Crystal record: Cd3Cu3P4 (P-42m)

Cd3Cu3P4 was derived from Cd3Zn3P4 (P-42m; itself made from Zn3P2 by substitution) by replacing Zn by Cu.

We optimised the atoms and lattice with plane-wave PBE in VASP, keeping the symmetry. For comparison we relaxed it with the machine-learned potential PET-OMat-S.

Computing times, on virtual CPUs of a shared server
Method | k-points | One run
PBE (VASP) | 5×5×5 | 2.1 min on 1 CPU
PET-OMat-S | n/a | under 1 s on 1 CPU
One run is the wall time to compute the 10-atom cell from scratch, at fixed geometry with those k-points, plus any analysis of its bands, orbitals and charges, which differs between methods.

The density of states is a broadened average over interpolated bands, and can be 20% or more from the value at the Fermi level itself. The formation energy's elemental references include orthorhombic P.

{"space_group": "P-42m (No. 111)", "abc_angstrom": [5.856, 5.856, 5.78], "angles": [90, 90, 90], "sites": [["P", "4n", 0.2484, 0.2484, 0.6981], ["Cu", "2f", 0, 0.5, 0.5], ["Cu", "1c", 0, 0, 0.5], ["Cd", "2e", 0, 0.5, 0], ["Cd", "1d", 0.5, 0.5, 0]]}

At 0 K, PET-OMat-S finds almost no stiffness against one strain. In PBE it is unstable against its elements.

Method | Formation energy (eV/atom) | Volume per atom (Å³) | Density of states at E_F (states/eV per atom)
PBE | 0.162 | 19.82 | 0.47
PET-OMat-S | 0.168 | 19.68 | n/a

It has no band gap in PBE, and the states at the Fermi level are mainly P p and Cu d.